Relaxed structures: Cu2FeSnS4

Shear strain was applied to Cu2FeSnS4 between [010] and [100]. The strain is the decrease of the right angle between them, in hundredths of a radian. Only the atoms relaxed in the strained cells.

Cu2FeSnS4 (Fmm2), +1.12% shear strain between [010] and [100], spin-polarized, relaxed in PBEsol:
{"group": "C2", "cell": {"a": 7.601, "b": 10.503, "c": 5.348, "beta": 134.64}, "sites": [["Cu", "2b", 0, 0.2499, 0.5], ["Cu", "2b", 0, 0.7507, 0.5], ["Fe", "2a", 0, 0.9989, 0], ["S", "4c", 0.2296, 0.1331, 0.001], ["S", "4c", 0.2312, 0.8668, 0.4615], ["Sn", "2a", 0, 0.5006, 0]]}

Cu2FeSnS4 (Fmm2), +2.25% shear strain between [010] and [100], spin-polarized, relaxed in PBEsol:
{"group": "C2", "cell": {"a": 7.601, "b": 10.503, "c": 5.317, "beta": 134.32}, "sites": [["Cu", "2b", 0, 0.2494, 0.5], ["Cu", "2b", 0, 0.7512, 0.5], ["Fe", "2a", 0, 0.9989, 0], ["S", "4c", 0.23, 0.1331, 0.002], ["S", "4c", 0.2317, 0.8668, 0.4614], ["Sn", "2a", 0, 0.5006, 0]]}

Cu2FeSnS4 (Fmm2), +3.38% shear strain between [010] and [100], spin-polarized, relaxed in PBEsol:
{"group": "C2", "cell": {"a": 7.602, "b": 10.503, "c": 5.287, "beta": 134.0}, "sites": [["Cu", "2b", 0, 0.249, 0.5], ["Cu", "2b", 0, 0.7517, 0.5], ["Fe", "2a", 0, 0.9989, 0], ["S", "4c", 0.2303, 0.1331, 0.003], ["S", "4c", 0.232, 0.8668, 0.4612], ["Sn", "2a", 0, 0.5006, 0]]}
